Relaxed structures: ZrSnS4

Superlattices of ZrSnS4 and ZrSnSe4 were built with (001) interfaces. Each has n planes of S and then n of Se, and n was varied. Indices refer to the conventional cell of the ordered crystal (Cmmm). On the tetragonal axes of the simpler crystal in which Sn and Zr aren't told apart, (001) is of the type {001}. Each stands free: its atoms and lattice relaxed, so the two kinds of layer share one in-plane lattice. The two pure crystals are given unstrained, in the same structure.

ZrSnSe2S2 (Cmmm), 3 + 3 superlattice, unstable to distortion according to a learned potential, relaxed in PBEsol (GPAW):
{"group": "Cmmm", "cell": {"a": 8.742, "b": 8.795, "c": 11.538}, "sites": [["S", "4i", 0, 0.1977, 0], ["S", "8o", 0.194, 0.5, 0.1602], ["Se", "4h", 0.1892, 0.5, 0.5], ["Se", "8n", 0, 0.1994, 0.3277], ["Sn", "2d", 0, 0, 0.5], ["Sn", "4k", 0, 0, 0.1579], ["Zr", "2b", 0, 0.5, 0], ["Zr", "4l", 0, 0.5, 0.3168]]}

ZrSnSe2S2 (Cmm2), 4 + 4 superlattice, unstable to distortion according to a learned potential, relaxed in PBEsol (GPAW):
{"group": "Cmm2", "cell": {"a": 8.71, "b": 8.835, "c": 15.354}, "sites": [["S", "4d", 0.1972, 0, 0.8716], ["S", "4d", 0.1983, 0, 0.6325], ["S", "4e", 0, 0.305, 0.7539], ["S", "4e", 0, 0.3063, 0.9925], ["Se", "4d", 0.1985, 0, 0.119], ["Se", "4d", 0.1988, 0, 0.3796], ["Se", "4e", 0, 0.3057, 0.5063], ["Se", "4e", 0, 0.3082, 0.2451], ["Sn", "2a", 0, 0, 0.2502], ["Sn", "2a", 0, 0, 0.5115], ["Sn", "2a", 0, 0, 0.7514], ["Sn", "2a", 0, 0, 0.9904], ["Zr", "2b", 0, 0.5, 0.1087], ["Zr", "2b", 0, 0.5, 0.3758], ["Zr", "2b", 0, 0.5, 0.6381], ["Zr", "2b", 0, 0.5, 0.8728]]}
